Relaxed structures: LiSnP

In LiSnP, every P atom was replaced by As or Sb. Each began in the structure of LiSnP, and the atoms and the lattice relaxed within its symmetry.

LiSnP (P3m1), relaxed in rev-vdW-DF2 (Quantum ESPRESSO):
{"group": "P3m1", "cell": {"a": 3.844, "c": 5.278}, "sites": [["Li", "1a", 0, 0, 0.0022], ["P", "1c", "2/3", "1/3", 0.7462], ["Sn", "1b", "1/3", "2/3", 0.4761]]}

LiSnP (P3m1), relaxed in LDA (GPAW):
{"group": "P3m1", "cell": {"a": 3.754, "c": 5.185}, "sites": [["Li", "1a", 0, 0, 0.01], ["P", "1c", "2/3", "1/3", 0.7415], ["Sn", "1b", "1/3", "2/3", 0.473]]}

LiSnP (P3m1), relaxed in vdW-DF-C09 (SIESTA):
{"group": "P3m1", "cell": {"a": 3.842, "c": 5.271}, "sites": [["Li", "1a", 0, 0, 0.0109], ["P", "1c", "2/3", "1/3", 0.7425], ["Sn", "1b", "1/3", "2/3", 0.4711]]}

LiSnAs (P3m1), relaxed in rev-vdW-DF2 (Quantum ESPRESSO) (doubtful: two programs disagree under rev-vdW-DF2):
{"group": "P3m1", "cell": {"a": 3.985, "c": 5.236}, "sites": [["As", "1c", "2/3", "1/3", 0.7501], ["Li", "1a", 0, 0, 0.0067], ["Sn", "1b", "1/3", "2/3", 0.4677]]}

LiSnAs (P3m1), relaxed in LDA (GPAW):
{"group": "P3m1", "cell": {"a": 3.904, "c": 5.054}, "sites": [["As", "1c", "2/3", "1/3", 0.7469], ["Li", "1a", 0, 0, 0.0173], ["Sn", "1b", "1/3", "2/3", 0.4603]]}

LiSnAs (P3m1), relaxed in vdW-DF-C09 (SIESTA):
{"group": "P3m1", "cell": {"a": 3.996, "c": 5.156}, "sites": [["As", "1c", "2/3", "1/3", 0.7483], ["Li", "1a", 0, 0, 0.0163], ["Sn", "1b", "1/3", "2/3", 0.4598]]}

LiSnSb (P3m1), unstable to distortion according to a learned potential, relaxed in rev-vdW-DF2 (Quantum ESPRESSO) (doubtful: two programs disagree under rev-vdW-DF2):
{"group": "P3m1", "cell": {"a": 4.292, "c": 5.117}, "sites": [["Li", "1a", 0, 0, 0.0388], ["Sb", "1c", "2/3", "1/3", 0.7469], ["Sn", "1b", "1/3", "2/3", 0.4388]]}

LiSnSb (P3m1), unstable to distortion according to a learned potential, relaxed in LDA (GPAW):
{"group": "P3m1", "cell": {"a": 4.199, "c": 4.871}, "sites": [["Li", "1a", 0, 0, 0.0483], ["Sb", "1c", "2/3", "1/3", 0.7473], ["Sn", "1b", "1/3", "2/3", 0.4288]]}

LiSnSb (P3m1), unstable to distortion according to a learned potential, relaxed in vdW-DF-C09 (SIESTA) (doubtful: it relaxed to a cell whose proportions differ from the given one's by over 8%):
{"group": "P3m1", "cell": {"a": 4.304, "c": 4.952}, "sites": [["Li", "1a", 0, 0, 0.0481], ["Sb", "1c", "2/3", "1/3", 0.7484], ["Sn", "1b", "1/3", "2/3", 0.4281]]}

LiSnAs (P3m1), held on the lattice of LiSnP, relaxed in r2SCAN+rVV10 (VASP):
{"group": "P3m1", "cell": {"a": 3.809, "c": 5.29}, "sites": [["As", "1c", "2/3", "1/3", 0.7421], ["Li", "1a", 0, 0, 0.0201], ["Sn", "1b", "1/3", "2/3", 0.4623]]}

LiSnAs (P3m1), held on the lattice of LiSnP, relaxed in rev-vdW-DF2 (Quantum ESPRESSO):
{"group": "P3m1", "cell": {"a": 3.845, "c": 5.275}, "sites": [["As", "1c", "2/3", "1/3", 0.7464], ["Li", "1a", 0, 0, 0.0172], ["Sn", "1b", "1/3", "2/3", 0.4609]]}

LiSnAs (P3m1), held on the lattice of LiSnP, relaxed in LDA (GPAW):
{"group": "P3m1", "cell": {"a": 3.756, "c": 5.183}, "sites": [["As", "1c", "2/3", "1/3", 0.7427], ["Li", "1a", 0, 0, 0.0253], ["Sn", "1b", "1/3", "2/3", 0.4565]]}

LiSnAs (P3m1), held on the lattice of LiSnP, relaxed in vdW-DF-C09 (SIESTA):
{"group": "P3m1", "cell": {"a": 3.843, "c": 5.273}, "sites": [["As", "1c", "2/3", "1/3", 0.745], ["Li", "1a", 0, 0, 0.0232], ["Sn", "1b", "1/3", "2/3", 0.4563]]}
